Computed properties of FeRuGa (P1)

This crystal was derived from Fe2Ga (Cmcm) by replacing 50% of the Fe by Ru in an ordered pattern, then rearranging the Ru and Fe atoms into a pattern of space group P1.

How was it computed?
Our DFT code relaxed the cell in PBEsol, with our DFT code's soft PAW datasets, plane waves to 420 eV, Gaussian smearing of 0.1 eV. That geometry also served for the hybrid HSE06 (our DFT code).

Computing times, on virtual CPUs of a shared AMD EPYC server
Method | k-points | One run
PBEsol (our DFT code) | 7×7×6 | 4 min on 12 CPUs
r2SCAN (VASP) | 7×7×6 | not given
HSE06 (our DFT code) | 7×7×6 | 7.5 min on 16 CPUs
PBEsol+DMFT (w2dynamics) | 8×8×6 | not given
One run is the wall time to compute the 12-atom cell from scratch, at fixed geometry with those k-points, plus any analysis of its bands, orbitals and charges, which differs between methods. DMFT's k-points and times are for primitive cells, which can have fewer atoms, and one run covers its bands and all the iterations of its loop.

HSE06 tends to make a metal's bands too wide and its moments too large, so a GGA is often nearer to measurement. Bulk FeRuGa (P1 order) was computed with parallel spins. At its relaxed geometry under PBEsol, the lower of two antiparallel starts ends within 15 meV per magnetic atom, so the true order is left open.

Where are the atoms?
data_FeRuGa
_symmetry_space_group_name_H-M 'P1'
_symmetry_Int_Tables_number 1
_cell_length_a 5.072
_cell_length_b 5.077
_cell_length_c 6.43
_cell_angle_alpha 97.25
_cell_angle_beta 97.6
_cell_angle_gamma 109.55
loop_
_atom_site_label
_atom_site_fract_x
_atom_site_fract_y
_atom_site_fract_z
Ru1 0.3425 0.5733 0.8377
Fe1 0.8328 0.0831 0.8211
Ru2 0.1742 0.926 0.1815
Fe2 0.6533 0.4418 0.1897
Ru3 0.5 0.7574 0.4901
Fe3 0.0063 0.2283 0.5096
Fe4 0.9933 0.7224 0.5036
Ru4 0.5235 0.2701 0.5241
Ga1 0.1407 0.4117 0.1732
Ga2 0.6764 0.9432 0.1647
Ga3 0.329 0.0706 0.8365
Ga4 0.8485 0.5925 0.8506

What does the calculation predict?
Property | Method and value
Formation energy (eV/atom) | PBEsol gives −0.068
Spin moment per atom (μB) | PBEsol gives 0.66, HSE06 gives 1.11
Volume per atom (Å³) | PBEsol gives 12.67

It has no band gap in PBEsol, and the states at the Fermi level are mainly Fe d and Ru d. It has none in HSE06 either. Dynamical mean-field theory (PBEsol+DMFT in w2dynamics; U = 6.6 eV and J = 0.82 eV on Fe d; U = 4.7 eV and J = 0.62 eV on Ru d) describes the paramagnet at 600 K. Such results depend on U and J. The paramagnet is a bad metal, in which d electrons of Fe scatter too strongly to form quasiparticles, so it has no mass enhancement. It has unscreened d moments of up to 1.9 μB.

What is known of its stability?
At 0 K, the machine-learned potential MACE-MPA-0 finds no imaginary vibration in a supercell of 48 atoms. In PBEsol another ordering, of space group P21/m, lies 74 meV/atom lower.